Relaxed structures: HfZr4Zn3

In HfZr4Zn3, one Zr atom in 16 (next to 4 Hf, 4 Zn and 4 Zr) was replaced by Ti, Nb or Ta. All runs used one cell of 32 atoms, in which the atoms and the lattice relaxed.

HfZr4Zn3 (P4/mmm), relaxed in r2SCAN:
{"group": "P4/mmm", "cell": {"a": 3.281, "c": 14.549}, "sites": [["Hf", "1a", 0, 0, 0], ["Zn", "1b", 0, 0, 0.5], ["Zn", "2g", 0, 0, 0.2653], ["Zr", "2h", 0.5, 0.5, 0.1448], ["Zr", "2h", 0.5, 0.5, 0.3824]]}

Ti substituting for Zr (next to 4 Hf, 4 Zn and 4 Zr) in HfZr4Zn3 (P4/mmm), 1 in 16, relaxed in r2SCAN:
{"group": "I4mm", "cell": {"a": 6.532, "c": 29.045}, "sites": [["Hf", "8c", 0.2455, 0.2455, 0.7484], ["Ti", "2a", 0, 0, 0.6803], ["Zn", "8c", 0.2344, 0.2344, 0.6195], ["Zn", "8c", 0.2419, 0.2419, 0.0005], ["Zn", "8c", 0.2454, 0.2454, 0.382], ["Zr", "2a", 0, 0, 0.0632], ["Zr", "2a", 0, 0, 0.1762], ["Zr", "2a", 0, 0, 0.3203], ["Zr", "2a", 0, 0, 0.4428], ["Zr", "2a", 0, 0, 0.5569], ["Zr", "2a", 0, 0, 0.8222], ["Zr", "2a", 0, 0, 0.9394], ["Zr", "4b", 0, 0.5, 0.0593], ["Zr", "4b", 0, 0.5, 0.177], ["Zr", "4b", 0, 0.5, 0.3212], ["Zr", "4b", 0, 0.5, 0.441]]}

Ti substituting for Zr (next to 4 Hf, 4 Zn and 4 Zr) in HfZr4Zn3 (P4/mmm), 1 in 16, relaxed in PBEsol (doubtful: it relaxed to a cell whose proportions differ from the given one's by over 8%):
{"group": "I4mm", "cell": {"a": 6.283, "c": 30.38}, "sites": [["Hf", "8c", 0.2476, 0.2476, 0.2481], ["Ti", "2a", 0, 0, 0.182], ["Zn", "8c", 0.2303, 0.2303, 0.12], ["Zn", "8c", 0.2369, 0.2369, 0.5007], ["Zn", "8c", 0.2426, 0.2426, 0.8814], ["Zr", "2a", 0, 0, 0.0565], ["Zr", "2a", 0, 0, 0.3207], ["Zr", "2a", 0, 0, 0.4381], ["Zr", "2a", 0, 0, 0.5648], ["Zr", "2a", 0, 0, 0.6766], ["Zr", "2a", 0, 0, 0.8191], ["Zr", "2a", 0, 0, 0.9433], ["Zr", "4b", 0, 0.5, 0.0602], ["Zr", "4b", 0, 0.5, 0.1781], ["Zr", "4b", 0, 0.5, 0.3201], ["Zr", "4b", 0, 0.5, 0.4407]]}

Nb substituting for Zr (next to 4 Hf, 4 Zn and 4 Zr) in HfZr4Zn3 (P4/mmm), 1 in 16, relaxed in r2SCAN:
{"group": "I4mm", "cell": {"a": 6.543, "c": 28.988}, "sites": [["Hf", "8c", 0.2499, 0.2499, 0.7487], ["Nb", "2a", 0, 0, 0.1815], ["Zn", "8c", 0.2369, 0.2369, 0.1192], ["Zn", "8c", 0.2446, 0.2446, 0.5004], ["Zn", "8c", 0.2497, 0.2497, 0.882], ["Zr", "2a", 0, 0, 0.0575], ["Zr", "2a", 0, 0, 0.3206], ["Zr", "2a", 0, 0, 0.4404], ["Zr", "2a", 0, 0, 0.5625], ["Zr", "2a", 0, 0, 0.6759], ["Zr", "2a", 0, 0, 0.8217], ["Zr", "2a", 0, 0, 0.9418], ["Zr", "4b", 0, 0.5, 0.0592], ["Zr", "4b", 0, 0.5, 0.1771], ["Zr", "4b", 0, 0.5, 0.3212], ["Zr", "4b", 0, 0.5, 0.4409]]}

Nb substituting for Zr (next to 4 Hf, 4 Zn and 4 Zr) in HfZr4Zn3 (P4/mmm), 1 in 16, relaxed in PBEsol (doubtful: it relaxed to a cell whose proportions differ from the given one's by over 8%):
{"group": "I4mm", "cell": {"a": 6.277, "c": 30.521}, "sites": [["Hf", "8c", 0.2492, 0.2492, 0.7489], ["Nb", "2a", 0, 0, 0.1831], ["Zn", "8c", 0.2306, 0.2306, 0.1194], ["Zn", "8c", 0.2387, 0.2387, 0.5005], ["Zn", "8c", 0.2464, 0.2464, 0.8815], ["Zr", "2a", 0, 0, 0.0562], ["Zr", "2a", 0, 0, 0.3202], ["Zr", "2a", 0, 0, 0.4388], ["Zr", "2a", 0, 0, 0.5643], ["Zr", "2a", 0, 0, 0.6764], ["Zr", "2a", 0, 0, 0.8205], ["Zr", "2a", 0, 0, 0.9423], ["Zr", "4b", 0, 0.5, 0.0599], ["Zr", "4b", 0, 0.5, 0.1777], ["Zr", "4b", 0, 0.5, 0.3203], ["Zr", "4b", 0, 0.5, 0.4406]]}

Ta substituting for Zr (next to 4 Hf, 4 Zn and 4 Zr) in HfZr4Zn3 (P4/mmm), 1 in 16, relaxed in PBEsol:
{"group": "I4mm", "cell": {"a": 6.28, "c": 30.483}, "sites": [["Hf", "8c", 0.2494, 0.2494, 0.2486], ["Ta", "2a", 0, 0, 0.1827], ["Zn", "8c", 0.2312, 0.2312, 0.1194], ["Zn", "8c", 0.2386, 0.2386, 0.5006], ["Zn", "8c", 0.2454, 0.2454, 0.8816], ["Zr", "2a", 0, 0, 0.0565], ["Zr", "2a", 0, 0, 0.3207], ["Zr", "2a", 0, 0, 0.4388], ["Zr", "2a", 0, 0, 0.5644], ["Zr", "2a", 0, 0, 0.6765], ["Zr", "2a", 0, 0, 0.8204], ["Zr", "2a", 0, 0, 0.9427], ["Zr", "4b", 0, 0.5, 0.0597], ["Zr", "4b", 0, 0.5, 0.1776], ["Zr", "4b", 0, 0.5, 0.3203], ["Zr", "4b", 0, 0.5, 0.4406]]}
